Relaxed structures: FeCr2O4

One point defect at a time was put into FeCr2O4: Cr vacancy; Fe vacancy; Li interstitial. The perfect cell has 28 atoms. Its lattice was held, and the atoms relaxed.

FeCr2O4 (Fd-3m), spin-polarized, relaxed in PBEsol:
{"group": "Fd-3m", "origin": 2, "cell": {"a": 8.27}, "sites": [["Cr", "16c", 0, 0, 0], ["Fe", "8b", 0.125, 0.125, 0.625], ["O", "32e", 0.0109, 0.0109, 0.2391]]}

A neutral Cr vacancy in FeCr2O4 (Fd-3m), 28-atom cell, spin-polarized, relaxed in PBEsol:
{"group": "P2/m", "cell": {"a": 5.848, "b": 5.848, "c": 8.27, "beta": 90.0}, "sites": [["Cr", "1b", 0, 0.5, 0], ["Cr", "1c", 0, 0, 0.5], ["Cr", "1e", 0.5, 0.5, 0], ["Cr", "4o", 0.2564, 0.2458, 0.7437], ["Fe", "2m", 0.2562, 0, 0.1241], ["Fe", "2n", 0.2389, 0.5, 0.384], ["O", "2m", 0.0182, 0, 0.7395], ["O", "2m", 0.4648, 0, 0.7672], ["O", "2n", 0.0229, 0.5, 0.7628], ["O", "2n", 0.4814, 0.5, 0.7584], ["O", "4o", 0.2252, 0.2436, 0.5183], ["O", "4o", 0.2493, 0.2744, 0.99]]}

A neutral Fe vacancy in FeCr2O4 (Fd-3m), 28-atom cell, spin-polarized, relaxed in PBEsol:
{"group": "P-4m2", "cell": {"a": 5.848, "c": 8.27}, "sites": [["Cr", "4j", 0, 0.2495, 0.3714], ["Cr", "4k", 0.243, 0.5, 0.1252], ["Fe", "1c", 0.5, 0.5, 0.5], ["Fe", "2g", 0, 0.5, 0.7563], ["O", "4j", 0, 0.2293, 0.6165], ["O", "4j", 0, 0.2834, 0.1438], ["O", "4k", 0.2296, 0.5, 0.3674], ["O", "4k", 0.2708, 0.5, 0.887]]}

A neutral Li interstitial in FeCr2O4 (Fd-3m), 28-atom cell, spin-polarized, relaxed in PBEsol:
29
Lattice="-2.9238 2.9238 -4.1349 2.9238 -2.9238 -4.1349 -5.8476 -5.8476 0" pbc="T T T"
O -4.265 -2.947 -7.306
O -1.544 -2.934 -7.272
Cr -2.9 -4.387 -7.186
Cr -2.879 -1.507 -7.172
O -4.24 -5.829 -7.093
O -1.56 0.001 -7.135
Li -5.682 -4.552 -7.001
O -2.903 -4.541 -5.256
O -2.88 1.235 -5.267
O -2.912 -7.185 -5.239
Cr -4.379 -5.854 -5.16
O -2.903 -1.39 -5.22
Cr -1.437 -0.047 -5.151
O -5.828 -4.569 -5.079
Cr -4.334 -0.052 -5.096
O -0.002 -4.578 -5.032
O -5.826 -1.301 -4.977
O 0.006 -1.333 -5.044
Fe -2.901 -3.139 -3.941
O -4.504 -5.866 -3.181
O -1.308 -0.013 -3.234
Cr -5.875 -4.359 -3.139
Cr 0.011 -1.473 -3.079
O -4.55 -2.9 -2.983
O -1.268 -2.923 -2.967
Fe -2.935 -5.044 -2.5
Fe -2.691 -0.041 -1.899
Cr -4.37 -2.94 -1.018
Fe -0.702 -0.091 -0.576
